Relaxed structures: Bi3Se4

A uniaxial stress strained Bi3Se4 along [11-20]. Positive strain is tensile. The atoms and the rest of the lattice relaxed, so that the only stress is the imposed one.

Bi3Se4 (R-3m), -0.8% uniaxial strain along [11-20], relaxed in PBE+D3(BJ) (VASP):
{"group": "C2/m", "cell": {"a": 7.548, "b": 4.289, "c": 12.483, "beta": 101.15}, "sites": [["Bi", "2a", 0, 0, 0], ["Bi", "4i", 0.0692, 0.5, 0.7113], ["Se", "4i", 0.1356, 0, 0.4039], ["Se", "4i", 0.2109, 0.5, 0.1321]]}

Bi3Se4 (R-3m), +0.8% uniaxial strain along [11-20], relaxed in PBE+D3(BJ) (VASP):
{"group": "C2/m", "cell": {"a": 7.365, "b": 4.358, "c": 12.605, "beta": 101.96}, "sites": [["Bi", "2a", 0, 0, 0], ["Bi", "4i", 0.0726, 0.5, 0.7114], ["Se", "4i", 0.1333, 0, 0.404], ["Se", "4i", 0.2106, 0.5, 0.1322]]}

Bi3Se4 (R-3m), +1.6% uniaxial strain along [11-20], relaxed in PBE+D3(BJ) (VASP):
{"group": "C2/m", "cell": {"a": 7.246, "b": 4.392, "c": 12.716, "beta": 102.44}, "sites": [["Bi", "2a", 0, 0, 0], ["Bi", "4i", 0.0741, 0.5, 0.7115], ["Se", "4i", 0.1327, 0, 0.4042], ["Se", "4i", 0.2108, 0.5, 0.1323]]}

Bi3Se4 (R-3m), +1.6% uniaxial strain along [11-20], other dimensions held, relaxed in PBE+D3(BJ) (VASP):
{"group": "C2/m", "cell": {"a": 7.488, "b": 4.392, "c": 12.493, "beta": 101.52}, "sites": [["Bi", "2a", 0, 0, 0], ["Bi", "4i", 0.074, 0.5, 0.7124], ["Se", "4i", 0.1308, 0, 0.4014], ["Se", "4i", 0.2097, 0.5, 0.1311]]}
